Relaxed structures: GeSiO4

In GeSiO4, one Si atom in 4 was replaced by B or Ga. All runs used one cell of 24 atoms, in which the atoms and the lattice relaxed.

GeSiO4 (Pc), relaxed in LDA (VASP):
{"group": "Pc", "cell": {"a": 4.974, "b": 5.031, "c": 8.527, "beta": 125.62}, "sites": [["Ge", "2a", 0.3772, 0.3127, 0.3752], ["O", "2a", 0.0977, 0.2777, 0.4331], ["O", "2a", 0.247, 0.1193, 0.1741], ["O", "2a", 0.3906, 0.3616, 0.8148], ["O", "2a", 0.7618, 0.2254, 0.5782], ["Si", "2a", 0.1257, 0.1876, 0.6245]]}

B substituting for Si in GeSiO4 (Pc), 1 in 4, spin-polarized, relaxed in LDA (VASP):
24
Lattice="4.897 4.969 -0.016 -4.8454 4.918 -0.0072 4.8652 0.0094 6.747" pbc="T T T"
O 1.598 5.865 0.46
O 1.579 1.351 0.595
Si 0.014 5.84 0.812
Si 0.031 0.936 0.855
O -0.515 4.338 1.138
O 4.75 4.331 1.163
O -0.251 6.692 2.168
O 4.406 6.715 2.156
Ge -0.133 3.398 2.55
Ge 4.997 3.401 2.612
O 1.562 3.616 2.87
O 1.831 8.406 3.038
O 3.979 3.893 3.917
O 3.935 8.849 4.009
Si 2.386 4.025 4.203
B 2.493 8.954 4.193
O 7.071 5.459 4.326
O 2 5.554 4.582
O 6.993 3.369 5.437
O 2.006 3.06 5.457
Ge 7.326 6.386 5.798
Ge 2.449 6.628 5.865
O 4.108 1.324 6.238
O 4.132 6.417 6.236

Ga substituting for Si in GeSiO4 (Pc), 1 in 4, spin-polarized, relaxed in LDA (VASP):
24
Lattice="5.0406 5.1394 0.0125 -4.9866 5.0856 0.0058 5.0181 0.0394 6.9312" pbc="T T T"
O -3.44 6.042 0.491
O 1.565 6.363 0.559
Si -0.028 0.952 0.871
Si 0 6.076 0.874
O -0.259 4.528 1.276
O 4.537 4.585 1.257
O -0.463 7 2.128
O 4.776 7.023 2.193
Ge 0.122 3.51 2.637
Ge 4.984 3.53 2.573
O 1.702 8.714 2.833
O 1.816 3.668 2.998
O 4.167 3.962 4.044
O -0.724 3.969 4.074
Si 2.581 4.179 4.335
Ga 2.526 9.303 4.333
O 2.221 5.74 4.611
O 7.148 5.953 4.665
O 2.191 3.377 5.698
O 7.095 3.235 5.803
Ge 2.495 6.657 6.067
Ge 7.519 6.846 6.097
O 4.152 1.507 6.516
O 4.179 6.455 6.462
